Relaxed structures: Sr3LaSe4

In Sr3LaSe4, every Sr atom was replaced by Ca or Pb. Each began in the structure of Sr3LaSe4, and the atoms and the lattice relaxed within its symmetry.

Sr3LaSe4 (Cmmm), relaxed in PBEsol (VASP):
{"group": "Cmmm", "cell": {"a": 8.698, "b": 12.283, "c": 4.326}, "sites": [["La", "2b", 0, 0.5, 0], ["Se", "4h", 0.2452, 0.5, 0.5], ["Se", "4i", 0, 0.2533, 0], ["Sr", "2a", 0, 0, 0], ["Sr", "4f", 0.25, 0.25, 0.5]]}

Ca3LaSe4 (Cmmm), relaxed in PBEsol (VASP):
{"group": "Cmmm", "cell": {"a": 8.366, "b": 11.828, "c": 4.167}, "sites": [["Ca", "2a", 0, 0, 0], ["Ca", "4f", 0.25, 0.25, 0.5], ["La", "2b", 0, 0.5, 0], ["Se", "4h", 0.2432, 0, 0.5], ["Se", "4i", 0, 0.2474, 0]]}

Pb3LaSe4 (Cmmm), relaxed in PBEsol (VASP):
{"group": "Cmmm", "cell": {"a": 8.229, "b": 12.196, "c": 4.588}, "sites": [["La", "2b", 0, 0.5, 0], ["Pb", "2a", 0, 0, 0], ["Pb", "4f", 0.25, 0.25, 0.5], ["Se", "4h", 0.2439, 0.5, 0.5], ["Se", "4i", 0, 0.2547, 0]]}

Ca3LaSe4 (Cmmm), held on the lattice of Sr3LaSe4, relaxed in r2SCAN (VASP):
{"group": "Cmmm", "cell": {"a": 8.812, "b": 12.443, "c": 4.379}, "sites": [["Ca", "2a", 0, 0, 0], ["Ca", "4f", 0.25, 0.25, 0.5], ["La", "2b", 0, 0.5, 0], ["Se", "4h", 0.246, 0, 0.5], ["Se", "4i", 0, 0.2493, 0]]}

Ca3LaSe4 (Cmmm), held on the lattice of Sr3LaSe4, relaxed in PBEsol (VASP):
{"group": "Cmmm", "cell": {"a": 8.698, "b": 12.283, "c": 4.326}, "sites": [["Ca", "2a", 0, 0, 0], ["Ca", "4f", 0.25, 0.25, 0.5], ["La", "2b", 0, 0.5, 0], ["Se", "4h", 0.2467, 0, 0.5], ["Se", "4i", 0, 0.2494, 0]]}
